Trigonal K2ZnPb3 from first principles

K2ZnPb3 was derived from KBi2 (Fd-3m) by replacing Bi by Pb, then replacing 25% of the Pb by P in an ordered pattern, then replacing P by Zn.

Method
VASP relaxed the cell in r2SCAN, with PBE PAW potentials (K_sv, Zn, Pb_d), a 450 eV cutoff, Gaussian smearing of 0.1 eV. A copy was also relaxed with PBE (VASP) and the machine-learned potential MACE-MPA-0.

Computing times, on virtual CPUs of a shared server
Method | k-points | One run
r2SCAN (VASP) | 7×7×7 | 3.9 min on 4 CPUs
PBE (VASP) | 7×7×7 | 2.5 min on 1 CPU
LAK (VASP) | 7×7×7 | 12 min on 1 CPU
MACE-MPA-0 | n/a | under 1 s on 1 CPU
One run is the wall time to compute the 6-atom cell from scratch, at fixed geometry with those k-points, plus any analysis of its bands, orbitals and charges, which differs between methods.

A machine-learned potential finds that this structure, once disturbed, distorts and gains at least 15 meV per atom. The density of states is a broadened average over interpolated bands, and can be 20% or more from the value at the Fermi level itself. In a related crystal, the density of states at E_F still moved on a denser k-mesh.

Structure
The crystal is trigonal (R-3m). Its primitive cell in extended XYZ format, in Å:
6
Lattice="0.3001 4.422 4.422 4.722 0 4.722 4.722 4.722 0" pbc="T T T"
K 0.317 4.405 4.405
K 2.419 2.303 2.303
Zn 5.94 3.504 3.504
Pb 6.09 5.715 5.715
Pb 3.729 3.354 5.715
Pb 3.729 5.715 3.354

Stability
At 0 K, MACE-MPA-0 finds no imaginary vibration in a supercell of 48 atoms.

Properties
Formation energy (eV/atom): r2SCAN gives −0.119, PBE gives −0.062, MACE-MPA-0 gives −0.098
Volume per atom (Å³): r2SCAN gives 31.75, PBE gives 33.38, MACE-MPA-0 gives 33.61
Bulk modulus (GPa): MACE-MPA-0 gives 19
Density of states at E_F (states/eV per atom): r2SCAN gives 0.75, PBE gives 0.79

It has no band gap in r2SCAN, and the states at the Fermi level are mainly Pb p.